Relaxed structures: Na2CoRuO4

Films of Na2CoRuO4 with (010) faces were cut to different thicknesses. Each has the bulk's composition, and bare surfaces. Indices refer to the conventional cell of the ordered crystal (C2/m). On the hexagonal axes of the simpler crystal in which Co and Ru aren't told apart, (010) is of the type {11-20}. The in-plane lattice was held at the bulk's, and all atoms relaxed.

The (010) surface of Na2CoRuO4 (C2/m), 4.5 Å film, spin-polarized, relaxed in PBE:
24
Lattice="5.2979 -0.0001 0 -1.7774 10.8061 0 0 0 16.0273" pbc="T T F"
Na 3.391 2.534 6.269
Na 0.13 8.272 6.269
O 1.595 0.944 6.567
O 0.144 4.437 6.612
O 3.376 6.369 6.612
O 1.925 9.862 6.567
Co 0 0 6.798
Ru 1.76 5.403 6.861
Ru 2.649 0 8.014
O 4.245 1.283 8.014
Na 0.783 2.647 8.014
O 2.75 3.952 8.014
Co -0.889 5.403 8.014
O 0.77 6.854 8.014
Na 2.737 8.159 8.014
O -0.724 9.523 8.014
Co 0 0 9.23
Ru 1.76 5.403 9.166
O 0.144 4.437 9.416
O 3.376 6.369 9.416
O 1.595 0.944 9.46
O 1.925 9.862 9.46
Na 3.391 2.534 9.758
Na 0.13 8.272 9.758

The (010) surface of Na2CoRuO4 (C2/m), 6.1 Å film, spin-polarized, relaxed in PBE:
32
Lattice="5.2979 -0.0001 0 -1.7774 10.8061 0 0 0 17.541" pbc="T T F"
Na 3.553 2.644 6.164
Na -0.032 8.162 6.164
O 0.178 4.306 6.329
O 3.342 6.5 6.329
O 1.624 1.057 6.523
O 1.896 9.749 6.523
Ru 1.76 5.403 6.656
Co 0 0 7.067
Co -0.889 5.403 7.6
Ru 2.649 0 7.773
O 4.193 1.327 7.91
Na 0.845 2.7 7.94
Na 2.676 8.106 7.94
O -0.672 9.479 7.91
O 2.72 4.402 8.061
O 0.801 6.404 8.061
O 1.69 1.001 9.48
O 1.831 9.805 9.48
Na 3.564 2.703 9.601
O 0.217 4.076 9.631
O 3.304 6.73 9.631
Na -0.044 8.103 9.601
Ru 1.76 5.403 9.768
Co 0 0 9.941
Co -0.889 5.403 10.474
Ru 2.649 0 10.885
O 2.785 4.346 11.018
O 0.735 6.46 11.018
O 4.231 1.097 11.212
O -0.71 9.709 11.212
Na 0.857 2.759 11.377
Na 2.664 8.047 11.377

The (010) surface of Na2CoRuO4 (C2/m), 7.6 Å film, spin-polarized, relaxed in PBE:
40
Lattice="5.2979 -0.0001 0 -1.7774 10.8061 0 0 0 19.0547" pbc="T T F"
Na 3.479 2.673 6.289
Na 0.042 8.133 6.289
O 1.64 1.038 6.549
O 1.881 9.768 6.549
O 0.095 4.431 6.713
O 3.426 6.375 6.713
Co 0 0 6.912
Ru 1.76 5.403 6.992
Ru 2.649 0 7.889
O 4.261 1.256 7.967
Na 0.811 2.646 7.993
Co -0.889 5.403 8.028
Na 2.71 8.16 7.993
O -0.74 9.55 7.967
O 2.655 4.044 8.105
O 0.866 6.762 8.105
Co 0 0 9.527
O 1.726 1.003 9.527
Na 3.525 2.63 9.527
O -0.012 4.445 9.527
Ru 1.76 5.403 9.527
O 3.533 6.361 9.527
Na -0.004 8.176 9.527
O 1.794 9.803 9.527
O 2.655 4.044 10.95
O 0.866 6.762 10.95
Co -0.889 5.403 11.027
O 4.261 1.256 11.088
Na 0.811 2.646 11.061
Na 2.71 8.16 11.061
O -0.74 9.55 11.088
Ru 2.649 0 11.165
Co 0 0 12.143
Ru 1.76 5.403 12.063
O 0.095 4.431 12.341
O 3.426 6.375 12.341
O 1.64 1.038 12.505
O 1.881 9.768 12.505
Na 3.479 2.673 12.765
Na 0.042 8.133 12.765
